Relaxed structures: ZnIn2Se4

The crystal structure of ZnIn2Se4 was changed from I-4 to Fd-3m or I-42m. The composition was held, and the atoms and the lattice relaxed within each structure's symmetry.

ZnIn2Se4 (Fd-3m), relaxed in PBE (ABINIT):
{"group": "Fd-3m", "origin": 2, "cell": {"a": 11.307}, "sites": [["In", "16c", 0, 0, 0], ["Se", "32e", 0.0045, 0.0045, 0.2455], ["Zn", "8b", 0.125, 0.125, 0.625]]}

ZnIn2Se4 (I-42m), relaxed in PBE (ABINIT):
{"group": "I-42m", "cell": {"a": 5.87, "c": 11.559}, "sites": [["In", "4d", 0, 0.5, 0.25], ["Se", "8i", 0.2402, 0.2402, 0.1092], ["Zn", "2b", 0, 0, 0.5]]}
